Relaxed structures: Sr6SeSTe4

In Sr6SeSTe4, every Sr atom was replaced by Ca or Ba. Each began in the structure of Sr6SeSTe4, and the atoms and the lattice relaxed within its symmetry.

Ca6SeSTe4 (C2/m), relaxed in PBEsol:
{"group": "C2/m", "cell": {"a": 22.521, "b": 4.316, "c": 7.47, "beta": 109.37}, "sites": [["Ca", "4i", 0.0737, 0.5, 0.2347], ["Ca", "4i", 0.0749, 0, 0.7478], ["Ca", "4i", 0.2493, 0.5, 0.7461], ["S", "2a", 0, 0, 0], ["Se", "2d", 0, 0.5, 0.5], ["Te", "4i", 0.1613, 0, 0.4942], ["Te", "4i", 0.1634, 0.5, 0.9974]]}

Ba6SeSTe4 (C2/m), relaxed in PBEsol:
{"group": "C2/m", "cell": {"a": 24.948, "b": 4.779, "c": 8.277, "beta": 109.37}, "sites": [["Ba", "4i", 0.0744, 0.5, 0.2362], ["Ba", "4i", 0.0757, 0, 0.7474], ["Ba", "4i", 0.2493, 0.5, 0.747], ["S", "2a", 0, 0, 0], ["Se", "2d", 0, 0.5, 0.5], ["Te", "4i", 0.1616, 0, 0.4941], ["Te", "4i", 0.1636, 0.5, 0.9978]]}

Ca6SeSTe4 (C2/m), held on the lattice of Sr6SeSTe4, relaxed in r2SCAN:
{"group": "C2/m", "cell": {"a": 24.024, "b": 4.606, "c": 7.977, "beta": 109.38}, "sites": [["Ca", "4i", 0.075, 0, 0.7369], ["Ca", "4i", 0.0757, 0.5, 0.2482], ["Ca", "4i", 0.2494, 0, 0.2466], ["S", "2d", 0, 0.5, 0.5], ["Se", "2a", 0, 0, 0], ["Te", "4i", 0.1624, 0.5, 0.9951], ["Te", "4i", 0.1631, 0, 0.4972]]}

Ca6SeSTe4 (C2/m), held on the lattice of Sr6SeSTe4, relaxed in PBEsol:
{"group": "C2/m", "cell": {"a": 23.698, "b": 4.54, "c": 7.861, "beta": 109.37}, "sites": [["Ca", "4i", 0.0747, 0, 0.7363], ["Ca", "4i", 0.0755, 0.5, 0.2483], ["Ca", "4i", 0.2493, 0, 0.2464], ["S", "2d", 0, 0.5, 0.5], ["Se", "2a", 0, 0, 0], ["Te", "4i", 0.1621, 0.5, 0.9949], ["Te", "4i", 0.1632, 0, 0.4973]]}
